Relaxed structures: C4H4FN3O

Hydrostatic pressure was applied to C4H4FN3O. The atoms and the lattice relaxed at each pressure.

C4H4FN3O (P21/c), relaxed in HSE06+D3 (VASP):
{"group": "P2_1/c", "cell": {"a": 4.09, "b": 9.465, "c": 13.143, "beta": 105.73}, "sites": [["C", "4e", 0.0275, 0.5086, 0.638], ["C", "4e", 0.0611, 0.7399, 0.1306], ["C", "4e", 0.1019, 0.1308, 0.9078], ["C", "4e", 0.4509, 0.638, 0.7643], ["F", "4e", 0.3804, 0.1363, 0.9909], ["H", "4e", 0.0669, 0.5271, 0.1088], ["H", "4e", 0.0755, 0.5944, 0.3882], ["H", "4e", 0.2212, 0.1245, 0.4907], ["H", "4e", 0.4254, 0.081, 0.2502], ["N", "4e", 0.0533, 0.12, 0.4184], ["N", "4e", 0.3031, 0.5131, 0.7221], ["N", "4e", 0.3268, 0.7397, 0.2159], ["O", "4e", 0.3004, 0.1351, 0.6558]]}

C4H4FN3O (P21/c), relaxed in rVV10 (our DFT code):
{"group": "P2_1/c", "cell": {"a": 4.021, "b": 9.571, "c": 13.007, "beta": 104.43}, "sites": [["C", "4e", 0.022, 0.5072, 0.638], ["C", "4e", 0.0567, 0.7415, 0.13], ["C", "4e", 0.106, 0.1296, 0.9083], ["C", "4e", 0.4479, 0.6374, 0.766], ["F", "4e", 0.3868, 0.1348, 0.9932], ["H", "4e", 0.0674, 0.5294, 0.1072], ["H", "4e", 0.0809, 0.5953, 0.3883], ["H", "4e", 0.2191, 0.1266, 0.4944], ["H", "4e", 0.4231, 0.082, 0.2516], ["N", "4e", 0.0576, 0.1217, 0.4199], ["N", "4e", 0.298, 0.5119, 0.7235], ["N", "4e", 0.3236, 0.7405, 0.2167], ["O", "4e", 0.3008, 0.1345, 0.6534]]}

C4H4FN3O (P21/c), relaxed in r2SCAN+D3(BJ) (our DFT code):
{"group": "P2_1/c", "cell": {"a": 4.01, "b": 9.473, "c": 12.982, "beta": 104.37}, "sites": [["C", "4e", 0.0237, 0.5074, 0.638], ["C", "4e", 0.0584, 0.7408, 0.1296], ["C", "4e", 0.1049, 0.1299, 0.9084], ["C", "4e", 0.4483, 0.6382, 0.7645], ["F", "4e", 0.3829, 0.1352, 0.9916], ["H", "4e", 0.0671, 0.5282, 0.1072], ["H", "4e", 0.0791, 0.5956, 0.3877], ["H", "4e", 0.2205, 0.1257, 0.493], ["H", "4e", 0.4235, 0.0814, 0.2512], ["N", "4e", 0.0553, 0.1207, 0.4201], ["N", "4e", 0.2993, 0.5125, 0.7226], ["N", "4e", 0.3243, 0.7396, 0.2154], ["O", "4e", 0.3029, 0.1356, 0.6557]]}

C4H4FN3O (P21/c), at 2 GPa, relaxed in HSE06+D3 (VASP):
{"group": "P2_1/c", "cell": {"a": 3.768, "b": 9.328, "c": 13.063, "beta": 104.25}, "sites": [["C", "4e", 0.0199, 0.5115, 0.637], ["C", "4e", 0.0443, 0.7334, 0.1289], ["C", "4e", 0.1151, 0.1342, 0.911], ["C", "4e", 0.4434, 0.6463, 0.7668], ["F", "4e", 0.396, 0.138, 0.9975], ["H", "4e", 0.0457, 0.5181, 0.1057], ["H", "4e", 0.0776, 0.5941, 0.3893], ["H", "4e", 0.2405, 0.1204, 0.4956], ["H", "4e", 0.4319, 0.0762, 0.253], ["N", "4e", 0.0762, 0.1132, 0.4218], ["N", "4e", 0.2967, 0.5189, 0.7244], ["N", "4e", 0.3125, 0.7309, 0.2169], ["O", "4e", 0.2997, 0.1455, 0.6519]]}

C4H4FN3O (P21/c), at 2 GPa, relaxed in rVV10 (our DFT code):
{"group": "P2_1/c", "cell": {"a": 3.707, "b": 9.414, "c": 13.042, "beta": 103.17}, "sites": [["C", "4e", 0.016, 0.5106, 0.6373], ["C", "4e", 0.0388, 0.7341, 0.1287], ["C", "4e", 0.1179, 0.1334, 0.9111], ["C", "4e", 0.4388, 0.6468, 0.7685], ["F", "4e", 0.3994, 0.1367, 0.9993], ["H", "4e", 0.044, 0.5189, 0.1049], ["H", "4e", 0.0784, 0.5951, 0.3892], ["H", "4e", 0.2406, 0.1212, 0.4977], ["H", "4e", 0.4304, 0.0763, 0.2545], ["N", "4e", 0.0825, 0.1136, 0.4225], ["N", "4e", 0.2906, 0.5185, 0.7262], ["N", "4e", 0.3071, 0.7305, 0.2179], ["O", "4e", 0.3015, 0.1464, 0.6498]]}

C4H4FN3O (P21/c), at 2 GPa, relaxed in r2SCAN+D3(BJ) (our DFT code):
{"group": "P2_1/c", "cell": {"a": 3.694, "b": 9.309, "c": 12.993, "beta": 103.05}, "sites": [["C", "4e", 0.0165, 0.5101, 0.6375], ["C", "4e", 0.0399, 0.7338, 0.1284], ["C", "4e", 0.1178, 0.1332, 0.9111], ["C", "4e", 0.4382, 0.647, 0.7673], ["F", "4e", 0.3965, 0.1367, 0.9979], ["H", "4e", 0.0439, 0.5181, 0.1048], ["H", "4e", 0.0781, 0.5962, 0.3885], ["H", "4e", 0.2418, 0.1207, 0.4968], ["H", "4e", 0.4303, 0.0766, 0.2542], ["N", "4e", 0.0804, 0.1131, 0.4227], ["N", "4e", 0.2906, 0.5184, 0.7256], ["N", "4e", 0.3072, 0.73, 0.2168], ["O", "4e", 0.305, 0.1469, 0.6517]]}

C4H4FN3O (P21/c), at 4 GPa, relaxed in HSE06+D3 (VASP):
{"group": "P2_1/c", "cell": {"a": 3.543, "b": 9.24, "c": 13.142, "beta": 103.77}, "sites": [["C", "4e", 0.0168, 0.5141, 0.6374], ["C", "4e", 0.0327, 0.7287, 0.1281], ["C", "4e", 0.1218, 0.1367, 0.9125], ["C", "4e", 0.4379, 0.653, 0.7692], ["F", "4e", 0.4018, 0.1387, 0.0018], ["H", "4e", 0.03, 0.5116, 0.1036], ["H", "4e", 0.0735, 0.5934, 0.3891], ["H", "4e", 0.2539, 0.1178, 0.4982], ["H", "4e", 0.438, 0.0717, 0.2559], ["N", "4e", 0.0933, 0.1084, 0.4237], ["N", "4e", 0.2914, 0.5239, 0.7273], ["N", "4e", 0.3018, 0.7242, 0.2181], ["O", "4e", 0.2993, 0.1537, 0.6483]]}

C4H4FN3O (P21/c), at 4 GPa, relaxed in rVV10 (our DFT code):
{"group": "P2_1/c", "cell": {"a": 3.45, "b": 9.321, "c": 13.323, "beta": 103.34}, "sites": [["C", "4e", 0.0148, 0.5139, 0.6384], ["C", "4e", 0.0258, 0.7287, 0.128], ["C", "4e", 0.1232, 0.1362, 0.9125], ["C", "4e", 0.4324, 0.6556, 0.7715], ["F", "4e", 0.4004, 0.1366, 0.0038], ["H", "4e", 0.0245, 0.5115, 0.1022], ["H", "4e", 0.0679, 0.5942, 0.3879], ["H", "4e", 0.2561, 0.119, 0.5], ["H", "4e", 0.4384, 0.0702, 0.2584], ["N", "4e", 0.1024, 0.1085, 0.4247], ["N", "4e", 0.2845, 0.5251, 0.73], ["N", "4e", 0.294, 0.7221, 0.219], ["O", "4e", 0.3005, 0.1575, 0.6459]]}

C4H4FN3O (P21/c), at 4 GPa, relaxed in r2SCAN+D3(BJ) (our DFT code):
{"group": "P2_1/c", "cell": {"a": 3.403, "b": 9.228, "c": 13.362, "beta": 103.43}, "sites": [["C", "4e", 0.0149, 0.5134, 0.6393], ["C", "4e", 0.0261, 0.7286, 0.1282], ["C", "4e", 0.1231, 0.1356, 0.9121], ["C", "4e", 0.4303, 0.6562, 0.7714], ["F", "4e", 0.3954, 0.1361, 0.0026], ["H", "4e", 0.0253, 0.5114, 0.1022], ["H", "4e", 0.0674, 0.5952, 0.3865], ["H", "4e", 0.255, 0.1196, 0.4988], ["H", "4e", 0.4382, 0.07, 0.2591], ["N", "4e", 0.1015, 0.1085, 0.4245], ["N", "4e", 0.2825, 0.5254, 0.7305], ["N", "4e", 0.2927, 0.7216, 0.2187], ["O", "4e", 0.3058, 0.1586, 0.6465]]}

C4H4FN3O (P21/c), at 6 GPa, relaxed in HSE06+D3 (VASP):
{"group": "P2_1/c", "cell": {"a": 3.379, "b": 9.175, "c": 13.227, "beta": 103.41}, "sites": [["C", "4e", 0.0141, 0.514, 0.6386], ["C", "4e", 0.0256, 0.7274, 0.1281], ["C", "4e", 0.1252, 0.1364, 0.9128], ["C", "4e", 0.4317, 0.6559, 0.7716], ["F", "4e", 0.4014, 0.1373, 0.0036], ["H", "4e", 0.0226, 0.5095, 0.1019], ["H", "4e", 0.07, 0.595, 0.3875], ["H", "4e", 0.2594, 0.1188, 0.4997], ["H", "4e", 0.4396, 0.0707, 0.2586], ["N", "4e", 0.1017, 0.1075, 0.425], ["N", "4e", 0.2852, 0.5255, 0.7301], ["N", "4e", 0.2944, 0.7215, 0.219], ["O", "4e", 0.3019, 0.1579, 0.6453]]}

C4H4FN3O (P21/c), at 6 GPa, relaxed in r2SCAN+D3(BJ) (our DFT code):
{"group": "P2_1/c", "cell": {"a": 3.288, "b": 9.147, "c": 13.355, "beta": 103.1}, "sites": [["C", "4e", 0.0127, 0.5134, 0.6402], ["C", "4e", 0.0193, 0.7268, 0.1279], ["C", "4e", 0.1267, 0.1358, 0.9124], ["C", "4e", 0.4262, 0.6591, 0.7728], ["F", "4e", 0.3971, 0.1353, 0.0039], ["H", "4e", 0.0169, 0.5081, 0.1007], ["H", "4e", 0.0643, 0.5967, 0.3851], ["H", "4e", 0.2634, 0.1189, 0.5003], ["H", "4e", 0.4416, 0.0691, 0.261], ["N", "4e", 0.1109, 0.1065, 0.4257], ["N", "4e", 0.2781, 0.527, 0.7325], ["N", "4e", 0.2861, 0.7185, 0.2192], ["O", "4e", 0.3062, 0.1628, 0.6444]]}
